Relaxed structures: Cd2Zn3S5

The amount of Sb in Cd2Zn3S5 was varied, by putting it in place of one S atom (site 1 of 5) in cells of 30 and 10 atoms. In each cell the atoms and the lattice relaxed.

Cd2Zn3S5 (R3m), relaxed in PBE (VASP):
{"group": "R3m", "cell": {"a": 3.973, "c": 49.26}, "sites": [["Cd", "3a", 0, 0, 0.4685], ["Cd", "3a", 0, 0, 0.9999], ["S", "3a", 0, 0, 0.0518], ["S", "3a", 0, 0, 0.3123], ["S", "3a", 0, 0, 0.5204], ["S", "3a", 0, 0, 0.7809], ["S", "3a", 0, 0, 0.9164], ["Zn", "3a", 0, 0, 0.2646], ["Zn", "3a", 0, 0, 0.7333], ["Zn", "3a", 0, 0, 0.8686]]}

Sb substituting for S (site 1 of 5) in Cd2Zn3S5 (R3m), 6.67% Sb, spin-polarized, relaxed in PBE (VASP):
30
Lattice="-5.9729 3.4485 0.0005 0.0018 6.9 0.0003 1.9921 -1.1501 -16.7156" pbc="T T T"
Cd -0.003 2.179 -16.585
Cd -3.879 2.363 -16.584
Cd -2.088 5.806 -16.573
S -3.956 2.311 -14.029
S 0.003 2.271 -14.03
S -2.011 5.761 -14.022
Zn -1.978 3.452 -13.298
Zn -3.991 6.905 -13.299
Zn 0.006 6.888 -13.298
S -1.982 3.45 -10.955
S -3.992 6.905 -10.955
S 0.006 6.892 -10.955
Cd -3.977 4.602 -9.938
Cd -0.003 4.603 -9.911
Cd -1.989 8.044 -9.938
S -3.968 4.607 -7.381
S -0.013 4.608 -7.365
S -1.989 8.034 -7.381
Zn 0.023 0.017 -6.645
Zn -1.993 3.421 -6.645
Zn -4.001 6.911 -6.645
S 0.033 0.021 -4.291
S -1.992 3.411 -4.291
S -4.014 6.918 -4.292
Zn -1.99 5.75 -3.683
Zn 0.001 2.301 -3.492
Zn -3.981 9.198 -3.492
S 0.005 2.306 -1.082
Sb -1.988 5.748 -1.119
S -3.983 9.192 -1.081

Sb substituting for S (site 1 of 5) in Cd2Zn3S5 (R3m), 20% Sb, spin-polarized, relaxed in PBE (VASP):
10
Lattice="1.9819 -3.4328 -0.0001 -3.9638 -0.0001 0.0001 0.0003 2.2884 -17.412" pbc="T T T"
Cd -1.982 -1.144 -16.981
S -1.981 -1.145 -14.449
Zn 0 0 -13.706
S 0.001 0 -11.365
Cd -1.981 1.144 -10.316
S 0 -2.288 -7.764
Zn 0 0 -7.024
S 0 0 -4.666
Zn -1.982 -1.144 -3.918
Sb -1.982 -1.144 -1.225
